Computed properties of Mg3Hg2O5 (C2/m)

Mg3Hg2O5 was built from Mg3Zn2O5 (C2/m; itself made from MgO by substitution) by replacing Zn by Hg.

Method
r2SCAN: meta-GGA DFT, gave the structure
HSE06: hybrid DFT, relaxed for itself
PBEsol: plane-wave DFT, relaxed for itself

Computing times, on virtual CPUs of a shared AMD EPYC server
Method | k-points | One run
r2SCAN | 11×11×11 | 2 min on 2 CPUs
PBEsol | 11×11×11 | 2.4 min on 1 CPU
HSE06 | 5×5×5 | 59 s on 2 CPUs
One run is the wall time to compute the 10-atom cell from scratch, at fixed geometry with those k-points, plus any analysis of its bands, orbitals and charges, which differs between methods. Semilocal runs correct the energies, forces and stresses of HSE06 for a coarse k-mesh, and a single run's time leaves them out.

A machine-learned potential finds that this structure, once disturbed, distorts and gains at least 43 meV per atom. Spin-orbit coupling is left out of the properties listed below, though the crystal holds Hg. The HSE06 k-mesh is coarse, which can put its gap about 0.05 eV off. The density of states is a broadened average over interpolated bands, and can be 20% or more from the value at the Fermi level itself.

Properties
Property | Method and value
Band gap (eV) | r2SCAN gives 0.19, HSE06 gives 0.90, PBEsol gives 0.00
Formation energy (eV/atom) | r2SCAN gives −1.763, HSE06 gives −1.589, PBEsol gives −1.653
Volume per atom (Å³) | r2SCAN gives 11.45, HSE06 gives 11.43, PBEsol gives 11.38
Bulk modulus (GPa) | PBEsol gives 134
Density of states at E_F (states/eV per atom) | PBEsol gives 0.14
Shear modulus (GPa) | PBEsol gives 25

Stability
At 0 K, PBEsol finds no imaginary vibration at the zone centre, though the machine-learned potential PET-OMat-S finds it unstable, with imaginary vibration at the zone centre (down to 130i cm⁻¹).

Structure
The crystal is monoclinic (C2/m). Its primitive cell in fractional coordinates:
a, b, c = 3.098, 5.402, 7.432 Å; α, β, γ = 76.5°, 102.03°, 106.66°
O 0.301 0.8508 0.7511
O 0.8931 0.7 0.0862
O 0.5 0.5 0.5
O 0.1069 0.3 0.9138
O 0.699 0.1492 0.2489
Mg 0.2986 0.4178 0.1794
Mg 0.5 0 0
Mg 0.7014 0.5822 0.8206
Hg 0.892 0.1754 0.6085
Hg 0.108 0.8246 0.3915